Tetragonal Fe8Co2SnSi from first principles

This crystal was built from Fe4CoGa (P4/mmm) by replacing 50% of the Ga by Sn in an ordered pattern, then replacing Ga by Si.

How was it computed?
r2SCAN: meta-GGA DFT, gave the structure
HSE06: hybrid DFT, relaxed for itself
PBEsol: plane-wave DFT, relaxed for itself

Computing times, on virtual CPUs of a shared AMD EPYC server
Method | k-points | One run
r2SCAN | 8×8×8 | 1.9 min on 2 CPUs
PBEsol | 8×8×8 | 2.3 min on 1 CPU
r2SCAN+rVV10 | 8×8×8 | 66 s on 2 CPUs
HSEsol | 8×8×8 | 1.9 min on 16 CPUs
HSE06 | 8×8×8 | 2.1 min on 16 CPUs
PBEsol+DMFT (w2dynamics) | 8×8×8 | not given
One run is the wall time to compute the 12-atom cell from scratch, at fixed geometry with those k-points, plus any analysis of its bands, orbitals and charges, which differs between methods. DMFT's k-points and times are for primitive cells, which can have fewer atoms, and one run covers its bands and all the iterations of its loop.

r2SCAN tends to overstate a metal's moments. HSE06 tends to make a metal's bands too wide and its moments too large, so a GGA is often nearer to measurement. Bulk Fe8Co2SnSi was computed with parallel spins. At its relaxed geometry under PBEsol, the lower of two antiparallel starts ends within 15 meV per magnetic atom, so the true order is left open. That test may not hold for r2SCAN, which finds much larger moments.

Where are the atoms?
data_Fe8Co2SnSi
_symmetry_space_group_name_H-M 'I4/mmm'
_symmetry_Int_Tables_number 139
_cell_length_a 4.223
_cell_length_b 4.223
_cell_length_c 16.459
_cell_angle_alpha 90
_cell_angle_beta 90
_cell_angle_gamma 90
loop_
_atom_site_label
_atom_site_fract_x
_atom_site_fract_y
_atom_site_fract_z
Fe1 0 0.5 0.0864
Fe2 0 0 0.3304
Fe3 0 0 0.1661
Co1 0 0.5 0.25
Sn1 0 0 0.5
Si1 0 0 0

What is known of its stability?
At 0 K, r2SCAN finds no imaginary vibration at the zone centre. In r2SCAN it is unstable against its elements.

What does the calculation predict?
Property | Method and value
Formation energy (eV/atom) | r2SCAN gives 0.027, HSE06 gives −0.034, PBEsol gives −0.011
Spin moment per atom (μB) | r2SCAN gives 2.00, HSE06 gives 2.24, PBEsol gives 1.59
Volume per atom (Å³) | r2SCAN gives 12.23, HSE06 gives 12.93, PBEsol gives 11.50
Bulk modulus (GPa) | PBEsol gives 214

It has no band gap in r2SCAN, and the states at the Fermi level are mainly Fe d. It has none in HSEsol or HSE06 either. The machine-learned potential PET-OMat-S disagrees on the bulk modulus, giving 154 GPa. Dynamical mean-field theory (PBEsol+DMFT in w2dynamics; U = 7.3 eV and J = 0.88 eV on Co d; U = 6.6 eV and J = 0.82 eV on Fe d) describes the paramagnet at 600 K. Such results depend on U and J. The paramagnet is a bad metal, in which d electrons of Fe scatter too strongly to form quasiparticles, so it has no mass enhancement. It has unscreened d moments of up to 2.4 μB.